Relaxed structures: Ru2NiAl2

A uniaxial stress strained Ru2NiAl2 along [001]. Positive strain is tensile. The atoms and the rest of the lattice relaxed, so that the only stress is the imposed one.

Ru2NiAl2 (I4mm), relaxed in PBEsol (VASP):
{"group": "I4mm", "cell": {"a": 2.943, "c": 14.655}, "sites": [["Al", "2a", 0, 0, 0.0014], ["Al", "2a", 0, 0, 0.2028], ["Ni", "2a", 0, 0, 0.7954], ["Ru", "2a", 0, 0, 0.3977], ["Ru", "2a", 0, 0, 0.6028]]}

Ru2NiAl2 (I4mm), -2.4% uniaxial strain along [001], relaxed in r2SCAN (VASP):
{"group": "I4mm", "cell": {"a": 2.983, "c": 14.292}, "sites": [["Al", "2a", 0, 0, 0.0014], ["Al", "2a", 0, 0, 0.2021], ["Ni", "2a", 0, 0, 0.7964], ["Ru", "2a", 0, 0, 0.3973], ["Ru", "2a", 0, 0, 0.6028]]}

Ru2NiAl2 (I4mm), -2.4% uniaxial strain along [001], relaxed in PBEsol (VASP):
{"group": "I4mm", "cell": {"a": 2.971, "c": 14.303}, "sites": [["Al", "2a", 0, 0, 0.001], ["Al", "2a", 0, 0, 0.2028], ["Ni", "2a", 0, 0, 0.7961], ["Ru", "2a", 0, 0, 0.3973], ["Ru", "2a", 0, 0, 0.6028]]}

Ru2NiAl2 (I4mm), -1.2% uniaxial strain along [001], relaxed in r2SCAN (VASP):
{"group": "I4mm", "cell": {"a": 2.969, "c": 14.467}, "sites": [["Al", "2a", 0, 0, 0.0016], ["Al", "2a", 0, 0, 0.2021], ["Ni", "2a", 0, 0, 0.7959], ["Ru", "2a", 0, 0, 0.3975], ["Ru", "2a", 0, 0, 0.6028]]}

Ru2NiAl2 (I4mm), -1.2% uniaxial strain along [001], relaxed in PBEsol (VASP):
{"group": "I4mm", "cell": {"a": 2.957, "c": 14.479}, "sites": [["Al", "2a", 0, 0, 0.0012], ["Al", "2a", 0, 0, 0.2028], ["Ni", "2a", 0, 0, 0.7957], ["Ru", "2a", 0, 0, 0.3975], ["Ru", "2a", 0, 0, 0.6028]]}

Ru2NiAl2 (I4mm), +1.2% uniaxial strain along [001], relaxed in r2SCAN (VASP):
{"group": "I4mm", "cell": {"a": 2.942, "c": 14.819}, "sites": [["Al", "2a", 0, 0, 0.0019], ["Al", "2a", 0, 0, 0.2021], ["Ni", "2a", 0, 0, 0.7952], ["Ru", "2a", 0, 0, 0.398], ["Ru", "2a", 0, 0, 0.6028]]}

Ru2NiAl2 (I4mm), +1.2% uniaxial strain along [001], relaxed in PBEsol (VASP):
{"group": "I4mm", "cell": {"a": 2.93, "c": 14.83}, "sites": [["Al", "2a", 0, 0, 0.0015], ["Al", "2a", 0, 0, 0.2028], ["Ni", "2a", 0, 0, 0.7951], ["Ru", "2a", 0, 0, 0.3979], ["Ru", "2a", 0, 0, 0.6027]]}

Ru2NiAl2 (I4mm), +2.4% uniaxial strain along [001], relaxed in r2SCAN (VASP):
{"group": "I4mm", "cell": {"a": 2.93, "c": 14.995}, "sites": [["Al", "2a", 0, 0, 0.002], ["Al", "2a", 0, 0, 0.2021], ["Ni", "2a", 0, 0, 0.795], ["Ru", "2a", 0, 0, 0.3982], ["Ru", "2a", 0, 0, 0.6027]]}

Ru2NiAl2 (I4mm), +2.4% uniaxial strain along [001], relaxed in PBEsol (VASP):
{"group": "I4mm", "cell": {"a": 2.917, "c": 15.006}, "sites": [["Al", "2a", 0, 0, 0.0017], ["Al", "2a", 0, 0, 0.2027], ["Ni", "2a", 0, 0, 0.7949], ["Ru", "2a", 0, 0, 0.3981], ["Ru", "2a", 0, 0, 0.6026]]}

Ru2NiAl2 (I4mm), +2.4% uniaxial strain along [001], other dimensions held, relaxed in r2SCAN (VASP):
{"group": "I4mm", "cell": {"a": 2.955, "c": 14.995}, "sites": [["Al", "2a", 0, 0, 0.002], ["Al", "2a", 0, 0, 0.2018], ["Ni", "2a", 0, 0, 0.7954], ["Ru", "2a", 0, 0, 0.3981], ["Ru", "2a", 0, 0, 0.6027]]}

Ru2NiAl2 (I4mm), +2.4% uniaxial strain along [001], other dimensions held, relaxed in PBEsol (VASP):
{"group": "I4mm", "cell": {"a": 2.943, "c": 15.006}, "sites": [["Al", "2a", 0, 0, 0.0016], ["Al", "2a", 0, 0, 0.2025], ["Ni", "2a", 0, 0, 0.7953], ["Ru", "2a", 0, 0, 0.398], ["Ru", "2a", 0, 0, 0.6026]]}
